Relaxed structures: TiN

In TiN, one N atom in 16 was replaced by C or Cl. All runs used one cell of 32 atoms, in which the atoms and the lattice relaxed.

C substituting for N in TiN (Fm-3m), 1 in 16, relaxed in PBEsol (Quantum ESPRESSO):
{"group": "Im-3m", "cell": {"a": 8.42}, "sites": [["C", "2a", 0, 0, 0], ["N", "6b", 0, 0, 0.5], ["N", "24h", 0, 0.2504, 0.2504], ["Ti", "8c", 0.25, 0.25, 0.25], ["Ti", "12d", 0, 0.25, 0.5], ["Ti", "12e", 0, 0, 0.2482]]}

Cl substituting for N in TiN (Fm-3m), 1 in 16, relaxed in PBEsol (Quantum ESPRESSO):
{"group": "Im-3m", "cell": {"a": 8.52}, "sites": [["Cl", "2a", 0, 0, 0], ["N", "6b", 0, 0, 0.5], ["N", "24h", 0, 0.2488, 0.2488], ["Ti", "8c", 0.25, 0.25, 0.25], ["Ti", "12d", 0, 0.25, 0.5], ["Ti", "12e", 0, 0, 0.2772]]}
